Relaxed structures: Li2MgCoF6

One point defect at a time was put into Li2MgCoF6: Li vacancy (3-fold site); F vacancy (site 1 of 2). The perfect cell has 40 atoms. Its lattice was held, and the atoms relaxed.

A neutral Li vacancy (3-fold site) in Li2MgCoF6 (R3), 40-atom cell, spin-polarized, relaxed in r2SCAN:
{"group": "R3", "cell": {"a": 10.101, "c": 13.7}, "sites": [["Co", "3a", 0, 0, 0.702], ["Co", "9b", 0.1679, 0.336, 0.0384], ["F", "9b", 0.0036, 0.849, 0.1113], ["F", "9b", 0.0056, 0.6575, 0.6087], ["F", "9b", 0.0056, 0.1663, 0.6207], ["F", "9b", 0.0065, 0.3463, 0.1161], ["F", "9b", 0.0075, 0.1817, 0.9465], ["F", "9b", 0.0141, 0.8185, 0.4403], ["F", "9b", 0.1722, 0.4914, 0.9435], ["F", "9b", 0.1747, 0.1582, 0.7812], ["Li", "3a", 0, 0, 0.998], ["Li", "9b", 0.0024, 0.5035, 0.4972], ["Li", "9b", 0.0032, 0.5047, 0.0008], ["Mg", "3a", 0, 0, 0.2055], ["Mg", "9b", 0.0076, 0.5023, 0.2062]]}

A neutral Li vacancy (3-fold site) in Li2MgCoF6 (R3), 40-atom cell, spin-polarized, relaxed in PBEsol:
{"group": "R3", "cell": {"a": 10.121, "c": 13.728}, "sites": [["Co", "3a", 0, 0, 0.7019], ["Co", "9b", 0.1674, 0.8324, 0.038], ["F", "9b", 0.0045, 0.8501, 0.1121], ["F", "9b", 0.0062, 0.1654, 0.6205], ["F", "9b", 0.0062, 0.3263, 0.4488], ["F", "9b", 0.0063, 0.6567, 0.608], ["F", "9b", 0.0085, 0.1821, 0.947], ["F", "9b", 0.0125, 0.8145, 0.4398], ["F", "9b", 0.1714, 0.4915, 0.9446], ["F", "9b", 0.1734, 0.1569, 0.7811], ["Li", "3a", 0, 0, 0.0004], ["Li", "9b", 0.0016, 0.5032, 0.497], ["Li", "9b", 0.0028, 0.5049, 0.9999], ["Mg", "3a", 0, 0, 0.207], ["Mg", "9b", 0.0069, 0.5017, 0.2062]]}

A neutral Li vacancy (3-fold site) in Li2MgCoF6 (R3), 40-atom cell, spin-polarized, relaxed in r2SCAN+rVV10:
{"group": "R3", "cell": {"a": 10.056, "c": 13.632}, "sites": [["Co", "3a", 0, 0, 0.7021], ["Co", "9b", 0.1681, 0.3363, 0.0386], ["F", "9b", 0.0027, 0.8484, 0.1109], ["F", "9b", 0.0044, 0.6574, 0.6086], ["F", "9b", 0.0048, 0.166, 0.6204], ["F", "9b", 0.0055, 0.3458, 0.1159], ["F", "9b", 0.0078, 0.1813, 0.9462], ["F", "9b", 0.0142, 0.8209, 0.4403], ["F", "9b", 0.1715, 0.4911, 0.943], ["F", "9b", 0.174, 0.6827, 0.4477], ["Li", "3a", 0, 0, 0.9983], ["Li", "9b", 0.0024, 0.5033, 0.4982], ["Li", "9b", 0.0032, 0.5042, 0.0014], ["Mg", "3a", 0, 0, 0.2054], ["Mg", "9b", 0.0078, 0.5026, 0.2063]]}

A neutral F vacancy (site 1 of 2) in Li2MgCoF6 (R3), 40-atom cell, spin-polarized, relaxed in r2SCAN (doubtful: the cell's symmetry or starting geometry may have kept it from a lower structure):
39
Lattice="-5.0503 2.9158 -4.5666 -5.0503 -2.9158 4.5666 0 5.8316 4.5666" pbc="T T T"
F -5.828 1.301 -1.511
F -3.234 3.008 -1.514
F -5.994 4.53 -1.392
Co -5.02 2.893 -0.604
Li -2.561 4.358 0.014
Li -7.523 4.357 0.1
F -6.815 -0.088 0.762
F -1.769 -0.02 0.776
F -9.284 1.563 0.793
F -6.593 2.838 0.779
F -1.597 2.87 0.752
F -4.291 4.274 0.812
F -6.796 5.969 0.803
F -4.143 7.271 0.773
Mg -7.564 1.426 1.737
Mg -5.061 5.847 1.702
Mg -2.313 1.474 1.869
Li -10.023 2.967 2.301
Li -5.119 3.012 2.289
F -5.951 1.445 2.934
F -3.35 2.779 2.906
F -5.824 -1.591 3.026
F -3.27 0.15 2.965
F -8.318 2.74 3.041
F -5.864 4.519 3
F -0.763 4.506 3.02
F -8.582 5.858 3.024
F -3.573 5.885 3.087
Co -5.029 0 3.991
Co -7.628 4.366 4.003
Co -2.544 4.369 3.971
Li -5.204 5.626 4.39
F -4.263 1.387 5.348
F -6.773 3.003 5.341
F -4.156 4.348 5.299
Mg -5.06 2.919 6.294
Li -7.562 4.353 6.848
Li -2.522 4.36 6.826
Li -5.066 2.934 9.095

A neutral F vacancy (site 1 of 2) in Li2MgCoF6 (R3), 40-atom cell, spin-polarized, relaxed in PBEsol:
39
Lattice="-5.0606 2.9217 -4.5762 -5.0606 -2.9217 4.5762 0 5.8435 4.5762" pbc="T T T"
F -5.812 1.325 -1.505
F -3.285 3.011 -1.518
F -5.988 4.541 -1.394
Co -5.051 2.919 -0.616
Li -2.552 4.373 0.019
Li -7.563 4.375 0.108
F -1.609 2.872 0.743
F -6.834 -0.09 0.764
F -1.772 -0.023 0.783
F -9.305 1.572 0.795
F -6.585 2.839 0.759
F -4.312 4.259 0.793
F -6.81 5.987 0.807
F -4.149 7.282 0.773
Mg -7.582 1.429 1.734
Mg -5.067 5.851 1.696
Mg -2.311 1.479 1.873
Li -10.029 2.991 2.302
Li -5.123 3.008 2.345
Li -2.519 7.276 2.291
F -5.967 1.431 2.932
F -3.343 2.79 2.919
F -5.832 -1.587 3.028
F -3.276 0.16 2.973
F -8.32 2.751 3.041
F -5.886 4.537 2.994
F -0.778 4.519 3.027
F -8.597 5.862 3.029
F -3.577 5.873 3.083
Co -5.04 -0.002 4.005
Co -7.645 4.378 4.018
Co -2.543 4.381 3.992
Li -5.22 5.614 4.403
F -6.787 3.016 5.347
F -4.156 4.352 5.306
F -4.283 1.385 5.365
Mg -5.072 2.929 6.308
Li -2.532 4.373 6.848
Li -5.074 2.943 9.111

A neutral F vacancy (site 1 of 2) in Li2MgCoF6 (R3), 40-atom cell, spin-polarized, relaxed in r2SCAN+rVV10:
39
Lattice="-5.0281 2.903 -4.5439 -5.0281 -2.903 4.5439 0 5.8059 4.5439" pbc="T T T"
Li -5.027 5.768 -2.222
F -5.815 1.298 -1.531
F -3.226 3.001 -1.501
F -6.04 4.388 -1.459
Co -4.9 2.757 -0.448
Li -7.454 4.319 0.001
Li -2.536 4.351 0.004
F -1.791 -0.041 0.737
F -6.785 -0.088 0.769
F -9.237 1.557 0.774
F -6.558 2.827 0.788
F -1.56 2.885 0.771
F -4.239 4.298 0.82
F -6.752 5.932 0.759
F -4.107 7.251 0.754
Mg -7.539 1.433 1.738
Mg -5.039 5.832 1.697
Mg -2.441 1.476 1.769
Li -2.502 -1.44 2.254
Li -5.082 2.981 2.256
F -3.311 0.137 2.943
F -5.789 -1.582 3.021
F -5.978 1.471 3.003
F -8.311 2.757 3.03
F -3.333 2.789 2.954
F -5.819 4.5 3.01
F -0.763 4.475 3.008
F -8.526 5.828 3.008
F -3.527 5.854 3.047
Co -2.536 4.353 3.944
Co -5.018 0.012 3.982
Co -7.573 4.356 3.972
Li -5.122 5.72 4.411
Li -5.049 -2.878 4.527
F -4.223 1.386 5.297
F -6.739 3.009 5.314
F -4.123 4.335 5.27
Mg -5.021 2.897 6.253
Li -7.519 4.349 6.802
